Computed properties of Cu2La2Sb2N (I4/mmm)

This crystal was modelled from Mg2La2Sb2N (I4/mmm) by replacing Mg by Cu.

We optimised the atoms and lattice with plane-wave r2SCAN in our DFT code, keeping the symmetry. For comparison we relaxed it with the hybrid HSE06 (our DFT code) and PBEsol (our DFT code).

Computing times, on virtual CPUs of a shared AMD EPYC server
Method | k-points | One run
r2SCAN (our DFT code) | 8×8×8 | 68 s on 1 CPU
r2SCAN (VASP) | 8×8×8 | not given
PBEsol (our DFT code) | 8×8×8 | 42 s on 1 CPU
r2SCAN+D3(BJ) (our DFT code) | 8×8×8 | 42 s on 1 CPU
mBEEF (VASP) | 8×8×8 | not given
HSE06 (our DFT code) | 7×7×7 | 38 s on 8 CPUs
One run is the wall time to compute the 7-atom cell from scratch, at fixed geometry with those k-points, plus any analysis of its bands, orbitals and charges, which differs between methods.

A machine-learned potential finds that this structure, once disturbed, distorts and gains at least 96 meV per atom. HSE06 tends to make a metal's bands too wide and its moments too large, so a GGA is often nearer to measurement. The density of states is a broadened average over interpolated bands, and can be 20% or more from the value at the Fermi level itself.

The crystal is tetragonal (I4/mmm). Its primitive cell in JSON:
{"lattice_angstrom": [[0.0, -4.5297, 0.0], [-4.5297, 0.0, 0.0], [2.2648, -2.2648, -7.783]], "species": ["N", "Cu", "Cu", "Sb", "Sb", "La", "La"], "fractional": [[0.0, 0.0, 0.0], [0.5, 0.0, 0.0], [0.0, 0.5, 0.0], [0.3768, 0.6232, 0.2465], [0.6232, 0.3768, 0.7535], [0.1473, 0.8527, 0.7055], [0.8527, 0.1473, 0.2945]]}

At 0 K, PBEsol finds no imaginary vibration at the zone centre, though the machine-learned potential PET-OMAD-S finds it unstable, with imaginary vibration in a supercell of 28 atoms (down to 188i cm⁻¹).

Property | r2SCAN | HSE06 | PBEsol
Formation energy (eV/atom) | −0.633 | −0.622 | −0.551
Volume per atom (Å³) | 22.81 | 23.00 | 21.65
Bulk modulus (GPa) | n/a | 52 | 63
Density of states at E_F (states/eV per atom) | 0.66 | 0.41 | 0.65
Shear modulus (GPa) | n/a | n/a | 22
Highest phonon at Γ (cm⁻¹) | n/a | 566 | 538

It has no band gap in r2SCAN. It has none in HSE06 either.